Relaxed structures: HfSTe

One point defect at a time was put into a sheet of strained HfSTe: Hf vacancy; Te vacancy; S-on-Te antisite. The perfect cell has 36 atoms. Its lattice was held, and the atoms relaxed.

A sheet of HfSTe, under +2% of biaxial strain in its plane, relaxed in PBE (GPAW):
36
Lattice="0 13.4226 0 -11.6243 -6.7113 0 0 0 16.2338" pbc="T T F"
S -9.687 -3.356 6.556
S -5.812 -3.356 6.556
S -7.75 0 6.556
S -3.875 0 6.556
S 0 0 6.556
S -9.687 3.356 6.556
S -5.812 3.356 6.556
S -1.937 3.356 6.556
S -7.75 6.711 6.556
S -3.875 6.711 6.556
S 0 6.711 6.556
S -1.937 10.067 6.556
Hf -7.75 -4.474 7.815
Hf -9.687 -1.119 7.815
Hf -5.812 -1.119 7.815
Hf -1.937 -1.119 7.815
Hf -7.75 2.237 7.815
Hf -3.875 2.237 7.815
Hf 0 2.237 7.815
Hf -9.687 5.593 7.815
Hf -5.812 5.593 7.815
Hf -1.937 5.593 7.815
Hf -3.875 8.948 7.815
Hf 0 8.948 7.815
Te -9.687 -5.593 9.686
Te -7.75 -2.237 9.686
Te -3.875 -2.237 9.686
Te -9.687 1.119 9.686
Te -5.812 1.119 9.686
Te -1.937 1.119 9.686
Te -7.75 4.474 9.686
Te -3.875 4.474 9.686
Te 0 4.474 9.686
Te -5.812 7.83 9.686
Te -1.937 7.83 9.686
Te 0 11.186 9.686

A neutral Hf vacancy in a sheet of HfSTe, under +2% of biaxial strain in its plane, 36-atom cell, relaxed in PBE (GPAW):
35
Lattice="0 13.4226 0 -11.6243 -6.7113 0 0 0 16.2338" pbc="T T F"
S -9.476 -3.234 6.429
S -2.149 3.478 6.429
S 0 13.179 6.429
S -7.692 0.049 6.611
S -3.872 0.001 6.555
S -9.673 3.282 6.611
S -5.883 3.381 6.611
S -7.752 6.713 6.555
S 0 6.708 6.555
S -3.932 6.76 6.611
S -1.951 9.993 6.611
S -5.741 10.092 6.611
Hf -7.813 -4.414 7.727
Hf -9.666 -1.203 7.727
Hf -3.812 2.297 7.727
Hf -1.958 5.508 7.727
Hf -9.771 5.617 7.727
Hf -1.854 12.329 7.727
Hf -5.779 -1.099 7.837
Hf -5.845 5.612 7.837
Hf 0 8.91 7.837
Hf -7.75 2.237 7.901
Hf -3.875 8.948 7.901
Te -1.944 1.115 9.646
Te 0 4.481 9.646
Te -9.681 7.826 9.646
Te -7.734 -2.228 9.703
Te -3.89 4.483 9.703
Te 0 11.168 9.703
Te -3.82 -2.177 9.755
Te -9.712 1.041 9.755
Te -5.733 1.136 9.755
Te -7.804 4.534 9.755
Te -5.892 7.847 9.755
Te -1.912 7.753 9.755

A neutral Te vacancy in a sheet of HfSTe, under +2% of biaxial strain in its plane, 36-atom cell, relaxed in PBE (GPAW):
35
Lattice="0 13.4226 0 -11.6243 -6.7113 0 0 0 16.2338" pbc="T T F"
S -5.66 -3.268 6.43
S -9.687 3.18 6.43
S -2.09 3.444 6.43
S -7.741 -0.042 6.557
S -3.842 0.028 6.557
S -5.853 3.369 6.557
S -3.907 6.74 6.557
S -0.008 6.669 6.557
S -1.897 10.081 6.557
S -11.516 -6.649 6.689
S -9.687 -3.481 6.689
S -7.858 6.774 6.689
Hf -7.462 -4.308 7.659
Hf -0.287 2.403 7.659
Hf -9.687 5.261 7.659
Hf -9.687 -1.147 7.828
Hf -1.913 -1.104 7.828
Hf -5.837 5.607 7.828
Hf -5.73 -1.05 7.857
Hf -7.732 2.132 7.857
Hf -3.975 2.274 7.857
Hf -2.019 5.661 7.857
Hf -0.018 8.843 7.857
Hf -3.775 8.985 7.857
Te -7.731 -2.316 9.665
Te -3.814 -2.202 9.722
Te -9.687 1.049 9.722
Te -1.878 1.174 9.665
Te -0.018 4.396 9.665
Te -11.547 4.498 9.665
Te -7.827 4.498 9.665
Te -3.935 4.509 9.722
Te -5.871 7.885 9.665
Te -5.812 1.119 9.77
Te -1.937 7.83 9.77

A neutral S-on-Te antisite in a sheet of HfSTe, under +2% of biaxial strain in its plane, 36-atom cell, relaxed in PBE (GPAW):
36
Lattice="0 13.4226 0 -11.6243 -6.7113 0 0 0 16.2338" pbc="T T F"
S -9.687 -3.313 6.517
S -0.037 -0.021 6.517
S -7.712 6.69 6.517
S -5.828 -3.365 6.576
S -7.748 0.007 6.585
S -3.882 -0.002 6.585
S -1.922 3.347 6.576
S -9.687 3.374 6.576
S -5.807 3.35 6.585
S -3.867 6.709 6.585
S -0.002 6.719 6.585
S -1.943 10.062 6.585
Hf -11.569 -4.506 7.815
Hf -7.805 -4.506 7.815
Hf -9.687 -1.126 7.835
Hf -5.814 -1.127 7.839
Hf -1.931 -1.115 7.835
Hf -11.618 2.243 7.839
Hf -7.756 2.243 7.839
Hf -3.867 2.24 7.839
Hf -5.818 5.596 7.835
Hf -1.936 5.585 7.839
Hf -9.687 5.657 7.815
Hf -3.883 8.951 7.839
S -9.687 -5.593 9.175
Te -11.606 -2.28 9.698
Te -7.768 -2.28 9.698
Te -3.877 -2.238 9.709
Te -9.687 1.121 9.709
Te -5.812 1.119 9.709
Te -1.891 1.124 9.698
Te -11.596 4.511 9.698
Te -7.777 4.511 9.698
Te -3.873 4.473 9.709
Te -5.858 7.836 9.698
Te -1.937 7.83 9.709
